Relaxed structures: MgCd2ZnTe4

In MgCd2ZnTe4, a fraction x of the Zn atoms was replaced by Hg. Every composition used one cell of 16 atoms with 2 of these sites, and the atoms and the lattice relaxed.

MgCd2ZnTe4 (Amm2), relaxed in PBE:
{"group": "Amm2", "cell": {"a": 4.578, "b": 9.179, "c": 12.959}, "sites": [["Cd", "4e", 0.5, 0.2491, 0.2501], ["Mg", "2a", 0, 0, 0.0005], ["Te", "2b", 0.5, 0, 0.3845], ["Te", "2b", 0.5, 0, 0.8783], ["Te", "4d", 0, 0.2425, 0.6183], ["Zn", "2a", 0, 0, 0.5001]]}
